Relaxed structures: CaMn2P2

In CaMn2P2, the spins of the Mn atoms were started parallel, alternating in sign from one plane of Mn to the next, or absent. Indices refer to the conventional cell of the ordered crystal (P-3m1). The atoms, the lattice and the sizes of the moments relaxed in each state.

CaMn2P2 (P-3m1), spins ferromagnetic, relaxed in PBEsol (VASP):
{"group": "P-3m1", "cell": {"a": 3.729, "c": 6.693}, "sites": [["Ca", "1a", 0, 0, 0], ["Mn", "2d", "1/3", "2/3", 0.6164], ["P", "2d", "1/3", "2/3", 0.2834]]}

CaMn2P2 (started in P-3m1), spins alternating (11-20) planes, relaxed in PBEsol (VASP):
{"group": "C2/m", "cell": {"a": 6.491, "b": 3.759, "c": 6.646, "beta": 90.33}, "sites": [["Ca", "2a", 0, 0, 0], ["Mn", "4i", 0.1656, 0.5, 0.6177], ["P", "4i", 0.1675, 0.5, 0.2867]]}

CaMn2P2 (P-3m1), no spin, relaxed in PBEsol (VASP):
{"group": "P-3m1", "cell": {"a": 3.709, "c": 6.638}, "sites": [["Ca", "1a", 0, 0, 0], ["Mn", "2d", "1/3", "2/3", 0.6203], ["P", "2d", "1/3", "2/3", 0.2916]]}
